Tetragonal SrB2S4 from first principles

SrB2S4 was built from SrB2S4 (R-3) by relaxing it anew from a structure of space group I4/m.

VASP relaxed the cell in r2SCAN, with PBE PAW potentials (B, S, Sr_sv), a 520 eV cutoff, Gaussian smearing of 0.02 eV. A copy was also relaxed with the hybrid HSE06 (VASP) and PBEsol (Quantum ESPRESSO).

Computing times, on virtual CPUs of a shared Intel Xeon server
Method | k-points | One run
r2SCAN (VASP) | 6×6×6 | not given
PBEsol (Quantum ESPRESSO) | 6×6×6 | 2.5 min on 1 CPU
rSCAN (Quantum ESPRESSO) | 6×6×6 | 4.2 min on 1 CPU
DD-RSH-CAM (VASP) | 4×4×4 | not given
HSE06 (VASP) | 3×3×3 | not given
One run is the wall time to compute the 7-atom cell from scratch, at fixed geometry with those k-points, plus any analysis of its bands, orbitals and charges, which differs between methods. One run of DD-RSH-CAM (VASP) leaves out the run for its permittivity. Semilocal runs correct the energies, forces and stresses of HSE06 (VASP) for a coarse k-mesh, and a single run's time leaves them out.

A machine-learned potential finds that this structure, once disturbed, distorts and gains at least 58 meV per atom. The formation energy's elemental references include the S8 molecule. The HSE06 k-mesh is coarse, which can put its gap about 0.05 eV off.

Band gap (eV): r2SCAN gives 3.20, HSE06 gives 3.83, PBEsol gives 2.59
Formation energy (eV/atom): r2SCAN gives −1.053, HSE06 gives −0.988, PBEsol gives −0.952
Volume per atom (Å³): r2SCAN gives 19.55, HSE06 gives 19.75, PBEsol gives 18.76
Bulk modulus (GPa): r2SCAN gives 34, PBEsol gives 33
Harmonic-mean electron mass (m_e): r2SCAN gives 0.459, HSE06 gives 0.462, PBEsol gives 0.439

In r2SCAN the gap is indirect; the valence edge is mainly S p; the conduction edge is mainly Sr d and B p.

At 0 K, PBEsol finds it unstable, with imaginary vibration at the zone centre (down to 85i cm⁻¹). In r2SCAN another structure, of space group Cccm, lies 61 meV/atom lower.

data_SrB2S4
_symmetry_space_group_name_H-M 'I4/m'
_symmetry_Int_Tables_number 87
_cell_length_a 7.325
_cell_length_b 7.325
_cell_length_c 5.1
_cell_angle_alpha 90
_cell_angle_beta 90
_cell_angle_gamma 90
loop_
_atom_site_label
_atom_site_fract_x
_atom_site_fract_y
_atom_site_fract_z
B1 0 0.5 0.25
S1 0.1583 0.381 0
Sr1 0 0 0